Relaxed structures: Sc4InN5

Biaxial strain was applied to Sc4InN5 in the (001) plane. Positive strain is tensile. Indices refer to the conventional cell of the ordered crystal (C2/m). On the cubic axes of the simpler crystal in which Sc and In aren't told apart, (001) is of the type {311}. The atoms and the rest of the lattice relaxed, so that the only stress is the imposed one.

Sc4InN5 (C2/m), -1.6% biaxial strain in the (001) plane, relaxed in PBE (VASP):
{"group": "C2/m", "cell": {"a": 10.492, "b": 3.179, "c": 7.902, "beta": 118.49}, "sites": [["In", "2b", 0, 0.5, 0], ["N", "2d", 0, 0.5, 0.5], ["N", "4i", 0.1043, 0, 0.8949], ["N", "4i", 0.2055, 0.5, 0.3091], ["Sc", "4i", 0.1008, 0, 0.4021], ["Sc", "4i", 0.1994, 0.5, 0.7984]]}

Sc4InN5 (C2/m), -0.8% biaxial strain in the (001) plane, relaxed in PBE (VASP):
{"group": "C2/m", "cell": {"a": 10.577, "b": 3.204, "c": 7.891, "beta": 118.89}, "sites": [["In", "2b", 0, 0.5, 0], ["N", "2d", 0, 0.5, 0.5], ["N", "4i", 0.1045, 0, 0.8947], ["N", "4i", 0.2052, 0.5, 0.3087], ["Sc", "4i", 0.1007, 0, 0.4019], ["Sc", "4i", 0.1992, 0.5, 0.7984]]}

Sc4InN5 (C2/m), +0.8% biaxial strain in the (001) plane, relaxed in PBE (VASP):
{"group": "C2/m", "cell": {"a": 10.748, "b": 3.256, "c": 7.88, "beta": 119.76}, "sites": [["In", "2b", 0, 0.5, 0], ["N", "2d", 0, 0.5, 0.5], ["N", "4i", 0.105, 0, 0.894], ["N", "4i", 0.2044, 0.5, 0.308], ["Sc", "4i", 0.1005, 0, 0.4013], ["Sc", "4i", 0.1987, 0.5, 0.7986]]}

Sc4InN5 (C2/m), +1.6% biaxial strain in the (001) plane, relaxed in PBE (VASP):
{"group": "C2/m", "cell": {"a": 10.833, "b": 3.282, "c": 7.88, "beta": 120.23}, "sites": [["In", "2b", 0, 0.5, 0], ["N", "2d", 0, 0.5, 0.5], ["N", "4i", 0.1053, 0, 0.8935], ["N", "4i", 0.2039, 0.5, 0.3076], ["Sc", "4i", 0.1004, 0, 0.4011], ["Sc", "4i", 0.1984, 0.5, 0.7987]]}

Sc4InN5 (C2/m), +1.6% biaxial strain in the (001) plane, other dimensions held, relaxed in PBE (VASP):
{"group": "C2/m", "cell": {"a": 10.833, "b": 3.282, "c": 7.914, "beta": 119.7}, "sites": [["In", "2b", 0, 0.5, 0], ["N", "2d", 0, 0.5, 0.5], ["N", "4i", 0.105, 0, 0.8939], ["N", "4i", 0.2045, 0.5, 0.3081], ["Sc", "4i", 0.1008, 0, 0.4015], ["Sc", "4i", 0.1982, 0.5, 0.7984]]}
